Relaxed structures: Bi3SbSe3Te3

In Bi3SbSe3Te3, every Bi atom was replaced by Sc, Ga, As or In. Each began in the structure of Bi3SbSe3Te3, and the atoms and the lattice relaxed within its symmetry.

In3SbSe3Te3 (Cm), held on the lattice of Bi3SbSe3Te3, relaxed in PBEsol (GPAW):
{"group": "Cm", "cell": {"a": 19.803, "b": 4.219, "c": 7.301, "beta": 97.84}, "sites": [["In", "2a", 0.0878, 0.5, 0.2133], ["In", "2a", 0.1167, 0, 0.7582], ["In", "2a", 0.4042, 0.5, 0.313], ["Sb", "2a", 0.4018, 0, 0.7681], ["Se", "2a", 0.1736, 0.5, 0.9421], ["Se", "2a", 0.3264, 0.5, 0.591], ["Se", "2a", 0.4911, 0, 0.4507], ["Te", "2a", 0.0039, 0, 0.9625], ["Te", "2a", 0.1651, 0, 0.4153], ["Te", "2a", 0.3294, 0, 0.0857]]}
